PbZrP2O8 (P-3m1)

This crystal was modelled from BaHfP2O8 (P-3m1) by replacing Hf by Zr, then replacing Ba by Pb.

Method
HSE06: hybrid DFT (our DFT code), gave the structure
r2SCAN: meta-GGA DFT (our DFT code), relaxed for itself
r2SCANh+SOC: hybrid DFT (our DFT code), relaxed for itself

Computing times, on virtual CPUs of a shared AMD EPYC server
Method | k-points | One run
HSE06 (our DFT code) | 6×6×3 | 53 s on 2 CPUs
r2SCAN (our DFT code) | 6×6×3 | 21 s on 1 CPU
MS-PBEl (VASP) | 6×6×3 | not given
r2SCANh+SOC (our DFT code) | 5×5×3 | 1.7 min on 8 CPUs
HSE06+BSE (VASP) | 6×6×3 | not given
One run is the wall time to compute the 12-atom cell from scratch, at fixed geometry with those k-points, plus any analysis of its bands, orbitals and charges, which differs between methods. Semilocal runs correct the energies, forces and stresses of r2SCANh+SOC (our DFT code) for a coarse k-mesh, and a single run's time leaves them out. The time of a method with +BSE in its name includes its semilocal bands and screening, but not the run whose gap it borrows.

A machine-learned potential finds that this structure, once disturbed, distorts and gains at least 32 meV per atom. The formation energy's elemental references include orthorhombic P. r2SCANh is a global hybrid on r2SCAN.

Properties
Band gap (eV): HSE06 gives 5.75, r2SCAN gives 4.54, r2SCANh+SOC gives 5.01
Formation energy (eV/atom): HSE06 gives −2.536, r2SCAN gives −2.632
Volume per atom (Å³): HSE06 gives 14.41, r2SCAN gives 14.26, r2SCANh+SOC gives 14.17

In HSE06 the gap is indirect. SCAN in the program VASP has no result, as its relaxation didn't settle in 14 steps. Excitons were added by the Bethe-Salpeter equation (HSE06+BSE, in VASP), on PBEsol bands moved rigidly to the gap of HSE06. In tests, such excitons' binding energies lay up to 35% above those of published calculations. The ions are held still. In a polar crystal their screening weakens the real binding, at times severalfold if it is well under 1 eV. The equation's k-mesh and limited bands can put its refractive index 5% off, or 10% near the absorption edge. HSE06's gap is often 1 to 3 eV too narrow in a wide-gap crystal, and about 1 eV in a thin film, which puts the excitons too low by as much, and an index up to 15% too high. In HSE06+BSE, the lowest direct exciton's binding energy is 0.94 eV, the lowest bright exciton's energy is 4.99 eV and the mean refractive index at 589 nm is 1.96. The binding energy counts from the smallest direct gap, and that exciton is dark or weak.

Stability
At 0 K, HSE06 finds it unstable, with imaginary vibration at the zone centre (down to 75i cm⁻¹).

Structure
data_PbZrP2O8
_symmetry_space_group_name_H-M 'P-3m1'
_symmetry_Int_Tables_number 164
_cell_length_a 5.255
_cell_length_b 5.255
_cell_length_c 7.23
_cell_angle_alpha 90
_cell_angle_beta 90
_cell_angle_gamma 120
loop_
_atom_site_label
_atom_site_fract_x
_atom_site_fract_y
_atom_site_fract_z
O1 0.3333 0.6667 0.035
O2 0.1753 0.3506 0.3199
P1 0.3333 0.6667 0.2423
Pb1 0 0 0
Zr1 0 0 0.5